Tetragonal Ti4CrMoCo2 from first principles

This crystal was built from Ti2CrCo (P4/mmm) by making a 1 + 1 superlattice of Cr and Mo (110) planes.

Method
PBEsol: plane-wave DFT (our DFT code), gave the structure
HSE06: hybrid DFT (our DFT code), at the PBEsol geometry
MACE-MPA-0: machine-learned potential, relaxed for itself
MVS: meta-GGA DFT (VASP), at the PBEsol geometry

Computing times, on virtual CPUs of a shared AMD EPYC server
Method | k-points | One run
PBEsol (our DFT code) | 9×9×6 | 81 s on 1 CPU
MVS (VASP) | 9×9×6 | not given
r2SCAN (VASP) | 9×9×6 | not given
HSE06 (our DFT code) | 9×9×6 | 66 s on 16 CPUs
HSEsol (our DFT code) | 9×9×6 | 81 s on 16 CPUs
MACE-MPA-0 | n/a | under 1 s on 1 CPU
PBEsol+DMFT (w2dynamics) | 8×8×6 | not given
One run is the wall time to compute the 8-atom cell from scratch, at fixed geometry with those k-points, plus any analysis of its bands, orbitals and charges, which differs between methods. DMFT's k-points and times are for primitive cells, which can have fewer atoms, and one run covers its bands and all the iterations of its loop.

HSE06 tends to make a metal's bands too wide and its moments too large, so a GGA is often nearer to measurement. MVS is the meta-GGA “made very simple”, a forerunner of SCAN. The density of states is a broadened average over interpolated bands, and can be 20% or more from the value at the Fermi level itself. The spins were started parallel, and another order may lie lower.

Structure
The crystal is tetragonal (P4/mmm). Its primitive cell in fractional coordinates:
a, b, c = 4.242, 4.242, 6.007 Å; α, β, γ = 90°, 90°, 90°
Ti 0 0 0.7454
Ti 0.5 0.5 0.7454
Ti 0 0 0.2546
Ti 0.5 0.5 0.2546
Mo 0.5 0 0
Cr 0 0.5 0
Co 0.5 0 0.5
Co 0 0.5 0.5

Properties
Formation energy (eV/atom): PBEsol gives −0.239, MACE-MPA-0 gives −0.232
Spin moment per atom (μB): PBEsol gives 0.04, HSE06 gives 0.46, MVS gives 0.32
Volume per atom (Å³): PBEsol gives 13.51, MACE-MPA-0 gives 14.00
Bulk modulus (GPa): MACE-MPA-0 gives 163
Density of states within 0.4 eV of E_F (states/eV per atom): PBEsol gives 0.98, HSE06 gives 0.53, MVS gives 0.74

It has no band gap in PBEsol, and the states at the Fermi level are mainly Ti d, Cr d and Co d. It has none in HSE06 or HSEsol either. Dynamical mean-field theory (PBEsol+DMFT in w2dynamics; U = 7.3 eV and J = 0.88 eV on Co d; U = 4.5 eV and J = 0.7 eV on Cr d; U = 3.2 eV and J = 0.53 eV on Mo d; U = 3.7 eV and J = 0.57 eV on Ti d) describes the paramagnet at 600 K. Such results depend on U and J. The paramagnet is a Fermi liquid. It has a mass enhancement of 1.5 and unscreened d moments of up to 0.9 μB.

Stability
At 0 K, MACE-MPA-0 finds no imaginary vibration in a supercell of 64 atoms.